Computed properties of Sr2Zn3Al (Cm)

The starting structure is a calculated one from the Alexandria database (agm005638316).

Method
Structure relaxed by PBEsol in our DFT code. Relaxed separately: the hybrid HSE06 (our DFT code).

Computing times, on virtual CPUs of a shared AMD EPYC server
Method | k-points | One run
PBEsol (our DFT code) | 9×9×7 | 86 s on 1 CPU
r2SCAN+SOC (our DFT code) | 9×9×7 | 2.7 min on 2 CPUs
HSE06 (our DFT code) | 7×7×6 | 88 s on 4 CPUs
One run is the wall time to compute the 6-atom cell from scratch, at fixed geometry with those k-points, plus any analysis of its bands, orbitals and charges, which differs between methods.

The plasma energy is the unscreened one, from the bands' slopes on the Fermi surface, which was sampled on a fine grid of its own, and not on the k-mesh. It is not the plasmon's energy, which is shifted by transitions between bands. Among metals that have been measured, Drude fits to optical data mostly come within 10% of such values for simple and noble metals. They are up to about 40% lower for transition metals and their compounds, and lower still for strongly correlated ones. The mean over directions is a root mean square. The resistivity is only the part that phonons cause in a perfect, ordered crystal, by the Boltzmann equation with harmonic phonons and no thermal expansion. In tests, half of 74 compounds measured 1.1 to 2 times r2SCAN's value, or 1.2 to 2.1 times PBEsol's, in part from their defects. A quarter measured more, carbides often several times as much, and a few about a third less than was computed. The mean over directions is the inverse of the mean conductivity, and is near a polycrystal's value. HSE06 tends to make a metal's bands too wide and its moments too large, so a GGA is often nearer to measurement.

Structure
The crystal is monoclinic (Cm). Its primitive cell in fractional coordinates:
a, b, c = 5.881, 5.881, 7.685 Å; α, β, γ = 129.53°, 129.53°, 46.42°
Al 0.2871 0.2871 0.6004
Zn 0.6166 0.6166 0.4202
Zn 0.6126 0.6126 0.796
Zn 0.2851 0.2851 0.9593
Sr 0.0028 0.0028 0.0018
Sr 0.8989 0.8989 0.3902

Properties
Method | Formation energy (eV/atom) | Volume per atom (Å³) | Resistivity from phonons at 300 K (mean over directions), in μΩ cm | Drude plasma energy (mean over directions), in eV
PBEsol | −0.223 | 23.14 | 41.8 | 3.55
HSE06 | −0.225 | 24.88 | n/a | n/a

It has no band gap in PBEsol. It has none in HSE06 either. Local-orbital rev-vdW-DF2 in the program CP2K has no result, as its relaxation didn't settle in 14 steps.

Stability
At 0 K, PBEsol finds no imaginary vibration in a supercell of 108 atoms.